Relaxed structures: CrGaS2Br2

The amount of Hg in CrGaS2Br2 was varied, by putting it in place of one Ga atom in cells of 36 and 24 atoms. In each cell the atoms and the lattice relaxed.

Hg substituting for Ga in CrGaS2Br2 (Pmm2), 16.7% Hg, spin-polarized, relaxed in rev-vdW-DF2 (VASP):
{"group": "Amm2", "cell": {"a": 10.75, "b": 9.561, "c": 16.15}, "sites": [["Br", "2b", 0.5, 0, 0.3198], ["Br", "2b", 0.5, 0, 0.8282], ["Br", "4c", 0.1662, 0, 0.8297], ["Br", "4c", 0.1937, 0, 0.3029], ["Br", "4d", 0, 0.2357, 0.6748], ["Br", "8f", 0.3356, 0.2348, 0.6739], ["Cr", "4e", 0.5, 0.2454, 0.5644], ["Cr", "8f", 0.1674, 0.2432, 0.5656], ["Ga", "2a", 0, 0, 0.9473], ["Ga", "4c", 0.3322, 0, 0.9417], ["Ga", "4c", 0.3328, 0, 0.4299], ["Hg", "2a", 0, 0, 0.4034], ["S", "2b", 0.5, 0, 0.0454], ["S", "2b", 0.5, 0, 0.5356], ["S", "4c", 0.172, 0, 0.0501], ["S", "4c", 0.1723, 0, 0.5366], ["S", "4d", 0, 0.2438, 0.9685], ["S", "8f", 0.3328, 0.2499, 0.4663]]}

Hg substituting for Ga in CrGaS2Br2 (Pmm2), 25% Hg, spin-polarized, relaxed in rev-vdW-DF2 (VASP):
{"group": "Fmm2", "cell": {"a": 9.494, "b": 14.415, "c": 16.437}, "sites": [["Br", "8b", 0.25, 0.25, 0.2971], ["Br", "8c", 0, 0.1189, 0.9547], ["Br", "8c", 0, 0.1491, 0.4353], ["Br", "8d", 0.2417, 0, 0.7976], ["Cr", "16e", 0.2444, 0.1255, 0.6905], ["Ga", "4a", 0, 0, 0.0712], ["Ga", "8c", 0, 0.2463, 0.0607], ["Hg", "4a", 0, 0, 0.5286], ["S", "8b", 0.25, 0.25, 0.0931], ["S", "8c", 0, 0.1289, 0.1707], ["S", "8c", 0, 0.1307, 0.6648], ["S", "8d", 0.2463, 0, 0.0952]]}
